Relaxed structures from a DFT study of Mn on Si's site in GeSi (F-43m); ordered model, neutral

They can include metastable forms, forms that only their symmetry keeps from distorting, and reference structures, such as a clean host or a free molecule. Many lattices were held, and may come from another functional.

A supercell with the defect (32 Ge, 1 Mn and 31 Si atoms, net moment 3 μB), relaxed in r2SCAN:
64
Lattice="0 11.1066 0 -11.1066 0 0 0 0 11.1066" pbc="T T T"
Ge -5.556 0.005 0.001
Ge -2.775 2.777 0.002
Ge -11.105 5.553 0.002
Ge -8.332 8.335 0.002
Mn -9.719 1.39 1.387
Si -4.165 1.391 1.388
Si -6.937 4.173 1.384
Si -1.394 4.173 1.392
Si -9.719 6.944 1.388
Si -4.166 6.945 1.388
Si -6.937 9.716 1.391
Si -1.393 9.716 1.384
Ge -2.774 0.004 2.775
Ge -5.556 2.777 2.774
Ge -0.028 2.807 2.804
Ge -8.332 5.553 2.774
Ge -2.784 5.563 2.778
Ge -11.105 8.335 2.774
Ge -5.548 8.327 2.778
Ge -8.303 11.082 2.804
Si -6.937 1.387 4.17
Si -1.394 1.395 4.17
Si -9.723 4.173 4.17
Si -4.166 4.166 4.162
Si -6.944 6.944 4.163
Si -1.387 6.945 4.162
Si -9.715 9.716 4.169
Si -4.165 9.723 4.163
Ge -11.105 0.005 5.55
Ge -5.547 0.001 5.559
Ge -8.332 2.777 5.551
Ge -2.783 2.782 5.559
Ge -5.554 5.555 5.552
Ge -0.002 5.563 5.559
Ge -8.328 8.327 5.559
Ge -2.776 8.333 5.552
Si -9.719 1.391 6.941
Si -4.165 1.392 6.941
Si -6.944 4.166 6.94
Si -1.386 4.166 6.942
Si -9.719 6.945 6.941
Si -4.165 6.944 6.941
Si -6.944 9.723 6.942
Si -1.387 9.723 6.94
Ge -8.332 0.004 8.332
Ge -2.784 0.001 8.323
Ge -11.105 2.777 8.332
Ge -5.547 2.782 8.323
Ge -8.329 5.563 8.323
Ge -2.776 5.555 8.33
Ge -5.554 8.333 8.33
Ge -0.002 8.327 8.323
Si -6.937 1.395 9.713
Si -1.394 1.387 9.713
Si -9.715 4.173 9.713
Si -4.165 4.166 9.72
Si -6.944 6.945 9.72
Si -1.387 6.944 9.72
Si -9.722 9.716 9.713
Si -4.166 9.723 9.72
Ge -8.302 2.807 11.078
Ge -5.547 5.563 11.105
Ge -2.783 8.327 11.104
Ge -0.029 11.081 11.078

A supercell with the defect (108 Ge, 1 Mn and 107 Si atoms, net moment 3 μB), relaxed in r2SCAN:
216
Lattice="0 16.6599 0 -16.6599 0 0 0 0 16.6599" pbc="T T T"
Ge -5.554 0.001 0
Ge -2.777 2.775 0.002
Ge -5.553 5.553 -0.001
Ge -2.773 8.328 -0.001
Ge -11.107 11.106 -0.001
Ge -5.557 11.103 -0.001
Ge 0.001 11.105 0
Ge -13.885 13.883 0.002
Ge -8.332 13.887 -0.001
Ge -2.798 13.862 0.003
Ge -0.047 16.612 0.014
Si -12.476 4.183 1.349
Mn -15.259 1.403 1.376
Si -9.721 1.39 1.387
Si -4.165 1.386 1.391
Si -6.943 4.165 1.388
Si -1.378 4.157 1.385
Si -15.27 6.939 1.387
Si -4.165 6.941 1.384
Si -9.704 6.956 1.384
Si -12.495 9.717 1.388
Si -6.94 9.719 1.385
Si -1.389 9.717 1.389
Si -15.274 12.494 1.391
Si -9.719 12.494 1.384
Si -4.178 12.482 1.393
Si -1.416 15.244 1.395
Si -12.503 15.282 1.385
Si -6.943 15.271 1.389
Ge -8.331 0.003 2.774
Ge -11.118 2.784 2.76
Ge -5.554 2.776 2.776
Ge -0.049 2.764 2.826
Ge -13.876 5.542 2.76
Ge -8.332 5.554 2.774
Ge -2.776 5.553 2.777
Ge -16.657 8.329 2.774
Ge -11.106 8.328 2.774
Ge -5.554 8.329 2.778
Ge -13.883 11.105 2.776
Ge -8.331 11.106 2.778
Ge -2.779 11.103 2.778
Ge -11.107 13.884 2.777
Ge -5.557 13.881 2.778
Ge -0.006 13.875 2.783
Ge -13.897 16.612 2.824
Ge -2.785 16.654 2.783
Si -12.503 1.391 4.155
Si -6.943 1.387 4.165
Si -1.416 1.381 4.193
Si -15.268 4.157 4.155
Si -9.724 4.162 4.158
Si -4.164 4.161 4.165
Si -12.498 6.936 4.158
Si -6.943 6.939 4.164
Si -1.385 6.94 4.162
Si -15.272 9.717 4.165
Si -9.721 9.717 4.164
Si -4.166 9.715 4.166
Si -12.499 12.496 4.165
Si -6.945 12.494 4.166
Si -1.393 12.488 4.169
Si -15.278 15.244 4.193
Si -9.72 15.274 4.162
Si -4.172 15.267 4.169
Ge -8.332 2.778 5.549
Ge -11.108 5.552 5.549
Ge -13.882 8.328 5.549
Ge -11.107 0 5.552
Ge -5.557 -0.001 5.555
Ge -13.885 2.775 5.553
Ge -2.798 2.774 5.575
Ge -5.553 5.553 5.552
Ge 0 5.553 5.552
Ge -8.33 8.33 5.552
Ge -2.777 8.327 5.553
Ge -11.107 11.107 5.552
Ge -5.554 11.106 5.554
Ge -0.001 11.103 5.555
Ge -13.886 13.862 5.575
Ge -8.332 13.883 5.553
Ge -2.778 13.882 5.555
Ge -0.006 16.654 5.562
Si -15.274 1.386 6.942
Si -9.719 1.392 6.942
Si -12.495 4.165 6.941
Si -6.942 4.164 6.94
Si -1.388 4.161 6.941
Si -15.267 6.941 6.942
Si -9.719 6.941 6.938
Si -4.164 6.939 6.941
Si -12.496 9.718 6.94
Si -6.942 9.717 6.941
Si -1.389 9.715 6.943
Si -9.721 12.495 6.941
Si -4.166 12.493 6.943
Si -12.499 15.272 6.941
Si -6.945 15.271 6.943
Si -1.393 15.267 6.949
Si -4.178 1.384 6.955
Si -15.276 12.482 6.955
Ge -13.883 0.001 8.331
Ge -8.331 -0.002 8.331
Ge -2.779 -0.001 8.334
Ge -11.107 2.778 8.33
Ge -5.557 2.777 8.334
Ge 0.001 2.776 8.331
Ge -13.882 5.553 8.33
Ge -8.329 5.554 8.327
Ge -2.775 5.553 8.33
Ge -11.105 8.331 8.327
Ge -5.553 8.33 8.329
Ge -0.001 8.329 8.331
Ge -13.882 11.103 8.334
Ge -8.33 11.107 8.329
Ge -2.777 11.106 8.33
Ge -11.107 13.885 8.33
Ge -5.554 13.883 8.33
Ge -0.001 13.881 8.334
Si -12.495 1.389 9.719
Si -6.94 1.391 9.717
Si -1.389 1.387 9.72
Si -15.271 4.165 9.719
Si -9.716 4.167 9.716
Si -4.163 4.164 9.719
Si -12.493 6.944 9.716
Si -6.941 6.941 9.717
Si -1.387 6.939 9.72
Si -15.269 9.719 9.717
Si -9.718 9.719 9.717
Si -4.164 9.717 9.719
Si -12.496 12.496 9.719
Si -6.942 12.495 9.719
Si -1.389 12.494 9.722
Si -15.272 15.271 9.72
Si -9.721 15.273 9.72
Si -4.166 15.271 9.722
Ge -16.657 0.003 11.107
Ge -11.106 0.003 11.108
Ge -5.554 -0.002 11.107
Ge -13.881 2.779 11.108
Ge -8.322 2.779 11.098
Ge -2.773 2.778 11.109
Ge -16.657 5.554 11.108
Ge -11.103 5.556 11.101
Ge -5.55 5.554 11.106
Ge -13.881 8.338 11.098
Ge -8.329 8.331 11.105
Ge -2.775 8.33 11.107
Ge -11.105 11.11 11.106
Ge -5.553 11.107 11.107
Ge -0.001 11.106 11.107
Ge -13.882 13.887 11.109
Ge -8.33 13.885 11.107
Ge -2.777 13.883 11.109
Si -15.27 1.39 12.498
Si -9.704 1.392 12.481
Si -4.165 1.392 12.496
Si -12.489 4.171 12.491
Si -6.939 4.167 12.492
Si -1.382 4.162 12.501
Si -9.717 6.943 12.494
Si -4.162 6.941 12.496
Si -15.267 6.956 12.481
Si -12.493 9.721 12.492
Si -6.941 9.719 12.495
Si -1.387 9.717 12.497
Si -15.267 12.495 12.496
Si -9.719 12.498 12.496
Si -4.164 12.495 12.497
Si -12.498 15.278 12.501
Si -6.943 15.273 12.497
Si -1.385 15.274 12.496
Ge -13.876 0.017 13.894
Ge -8.331 0.003 13.882
Ge -2.775 0 13.884
Ge -16.643 2.784 13.894
Ge -11.083 2.781 13.86
Ge -5.553 2.778 13.883
Ge -13.879 5.577 13.86
Ge -8.325 5.556 13.88
Ge -2.772 5.552 13.885
Ge -16.657 8.328 13.882
Ge -11.103 8.335 13.88
Ge -5.55 8.331 13.882
Ge -13.882 11.106 13.883
Ge -8.329 11.11 13.882
Ge -2.775 11.107 13.883
Ge -11.108 13.887 13.885
Ge -5.553 13.885 13.883
Ge 0 13.885 13.884
Si -12.476 1.428 15.253
Si -6.943 1.389 15.272
Si -1.378 1.392 15.28
Si -15.232 4.183 15.253
Si -9.714 4.171 15.266
Si -4.164 4.165 15.272
Si -12.489 6.946 15.266
Si -6.939 6.944 15.27
Si -1.382 6.936 15.275
Si -15.271 9.717 15.272
Si -9.716 9.721 15.27
Si -4.163 9.718 15.272
Si -12.495 12.496 15.272
Si -6.942 12.496 15.272
Si -1.388 12.496 15.276
Si -15.268 15.282 15.28
Si -9.724 15.278 15.275
Si -4.164 15.272 15.276
Ge -13.855 2.804 16.632
Ge -11.118 0.017 16.653
Ge -8.331 2.779 16.657
Ge -16.643 5.542 16.653
Ge -11.083 5.577 16.656
Ge -13.881 8.328 16.657
Ge -8.321 8.338 16.658

A supercell with the defect (32 Ge, 1 Mn and 31 Si atoms, net moment 3 μB), relaxed in HSE06 with r2SCAN's correction to the forces for the k-mesh:
64
Lattice="0 11.0927 0 -11.0927 0 0 0 0 11.0927" pbc="T T T"
Ge -5.547 0.005 -0.001
Ge -2.77 2.772 0.001
Ge -11.087 5.544 -0.001
Ge -8.32 8.322 0.001
Mn -9.707 1.385 1.386
Si -4.16 1.386 1.387
Si -6.923 4.169 1.38
Si -1.397 4.17 1.389
Si -9.706 6.931 1.387
Si -4.161 6.933 1.388
Si -6.923 9.696 1.388
Si -1.4 9.692 1.387
Ge -2.772 0.002 2.771
Ge -5.547 2.773 2.768
Ge -0.056 2.826 2.83
Ge -8.319 5.544 2.768
Ge -2.781 5.556 2.774
Ge -11.09 8.32 2.77
Ge -5.538 8.312 2.775
Ge -8.267 11.037 2.83
Si -6.923 1.385 4.17
Si -1.401 1.386 4.174
Si -9.708 4.17 4.17
Si -4.161 4.157 4.158
Si -6.936 6.931 4.158
Si -1.386 6.932 4.159
Si -9.707 9.692 4.174
Si -4.161 9.707 4.159
Ge -11.09 0.002 5.546
Ge -8.32 2.772 5.544
Ge -5.546 5.547 5.544
Ge -2.771 8.321 5.545
Ge -2.782 2.777 5.556
Ge -0.001 5.556 5.554
Ge -8.316 8.31 5.555
Ge -5.537 11.091 5.554
Si -9.706 1.386 6.934
Si -4.161 1.386 6.934
Si -6.935 4.158 6.932
Si -1.385 4.157 6.935
Si -9.707 6.933 6.934
Si -4.16 6.932 6.934
Si -6.936 9.707 6.935
Si -1.386 9.707 6.934
Ge -8.319 0.005 8.321
Ge -11.087 2.773 8.321
Ge -5.536 2.777 8.309
Ge -2.771 5.547 8.319
Ge -8.316 5.557 8.309
Ge -5.546 8.321 8.319
Ge -0.002 8.312 8.311
Ge -2.782 11.091 8.31
Si -6.923 1.393 9.696
Si -1.397 1.385 9.695
Si -9.699 4.169 9.696
Si -4.159 4.158 9.708
Si -6.935 6.933 9.708
Si -1.385 6.931 9.709
Si -9.708 9.696 9.696
Si -4.161 9.707 9.709
Ge -8.273 2.819 11.046
Ge -0.057 11.036 11.039
Ge -5.536 5.557 11.089
Ge -2.782 8.31 11.089

A supercell with the defect (32 Ge, 1 Mn and 31 Si atoms, net moment 3 μB), relaxed in PBEsol with r2SCAN's correction to the forces for the k-mesh:
64
Lattice="0 11.1205 0 -11.1205 0 0 0 0 11.1205" pbc="T T T"
Ge -8.342 2.778 0.002
Ge -2.778 2.777 0.003
Ge -5.56 5.561 0
Ge -0.001 5.558 0.003
Ge -8.343 8.342 0.003
Ge -5.561 11.119 0.003
Mn -9.739 1.381 1.397
Si -4.171 1.387 1.392
Si -6.953 4.167 1.395
Si -1.394 4.171 1.395
Si -9.732 6.949 1.392
Si -4.172 6.949 1.388
Si -6.95 9.727 1.394
Si -1.385 9.735 1.38
Ge -8.333 0.007 2.773
Ge -2.77 0.003 2.776
Ge -11.114 2.787 2.773
Ge -5.561 2.777 2.781
Ge -8.343 5.558 2.781
Ge -2.784 5.567 2.782
Ge -11.116 8.349 2.776
Ge -5.554 8.337 2.782
Si -6.949 1.386 4.174
Si -1.385 1.4 4.166
Si -9.735 4.171 4.174
Si -4.17 4.169 4.17
Si -6.952 6.95 4.17
Si -1.387 6.954 4.167
Si -9.721 9.735 4.165
Si -4.166 9.733 4.167
Ge -11.116 0.004 5.551
Ge -8.343 2.777 5.558
Ge -2.782 2.782 5.562
Ge -5.561 5.559 5.561
Ge -0.002 5.567 5.564
Ge -8.339 8.338 5.562
Ge -2.779 8.341 5.559
Ge -5.553 11.119 5.564
Si -1.387 9.734 6.946
Si -9.732 1.387 6.951
Si -4.172 1.392 6.952
Si -6.955 4.166 6.952
Si -1.389 4.169 6.951
Si -9.729 6.949 6.952
Si -4.17 6.949 6.951
Si -6.951 9.73 6.951
Ge -5.56 2.781 8.34
Ge -0.001 2.777 8.341
Ge -8.34 5.561 8.34
Ge -2.781 5.559 8.342
Ge -5.561 8.339 8.341
Ge -0.002 8.337 8.334
Ge -8.343 11.119 8.342
Ge -2.784 11.118 8.333
Si -6.953 1.385 9.734
Si -1.394 1.386 9.729
Si -9.735 4.167 9.734
Si -4.172 4.166 9.735
Si -6.954 6.949 9.734
Si -1.39 6.95 9.732
Si -9.735 9.726 9.73
Si -4.171 9.731 9.732
Ge -11.114 0.007 11.112
Ge -2.782 8.338 11.119
